Computed properties of Ca2RuSbO6 (C2/m)

This crystal was modelled from Ca2FeBiO6 (C2/m) by replacing Fe by Ru, then replacing Bi by Sb.

The geometry is from r2SCAN (VASP, 520 eV cutoff) under symmetry constraints. Single-point runs followed with the hybrid HSE06 (VASP). Values from PBEsol (VASP) follow a separate relaxation.

Computing times, on virtual CPUs of a shared Intel Xeon server
Method | k-points | One run
r2SCAN (VASP) | 6×6×6 | not given
r2SCAN (GPAW) | 6×6×6 | 7.9 min on 8 CPUs
PBEsol (VASP) | 6×6×6 | not given
MS-PBEl (VASP) | 6×6×6 | not given
HSE06 (VASP) | 6×6×6 | not given
One run is the wall time to compute the 10-atom cell from scratch, at fixed geometry with those k-points, plus any analysis of its bands, orbitals and charges, which differs between methods. HSE06 (VASP) takes its exact exchange from every second k-point along each axis.

Spin-orbit coupling is left out of the properties listed below, though the crystal holds Sb. The density of states is a broadened average over interpolated bands, and can be 20% or more from the value at the Fermi level itself. Bulk Ca2RuSbO6 was computed with parallel spins. At its relaxed geometry under PBEsol, one antiparallel start ends within 15 meV per magnetic atom, so the true order is left open.

Property | r2SCAN | HSE06 | PBEsol
Band gap (eV) | 0.16 | 1.72 | 0.00
Formation energy (eV/atom) | −2.194 | n/a | −2.027
Spin moment per atom (μB) | 0.10 | 0.10 | 0.10
Volume per atom (Å³) | 12.04 | n/a | 11.92
Density of states at E_F (states/eV per atom) | n/a | n/a | 0.44

The r2SCAN gap is so narrow that the bands may be crossed or inverted. PBEsol+DMFT in the program w2dynamics has no result, as its self-consistent loop didn't settle.

At 0 K, the machine-learned potential MACE-MPA-0 finds it unstable, with imaginary vibration in a supercell of 80 atoms (down to 121i cm⁻¹).

data_Ca2RuSbO6
_symmetry_space_group_name_H-M 'C2/m'
_symmetry_Int_Tables_number 12
_cell_length_a 9.64
_cell_length_b 5.495
_cell_length_c 5.542
_cell_angle_alpha 90
_cell_angle_beta 124.92
_cell_angle_gamma 90
loop_
_atom_site_label
_atom_site_fract_x
_atom_site_fract_y
_atom_site_fract_z
O1 0.2401 0 0.1353
O2 0.0618 0.2476 0.3093
Ca1 0.2493 0 0.7315
Ru1 0 0.5 0.5
Sb1 0 0 0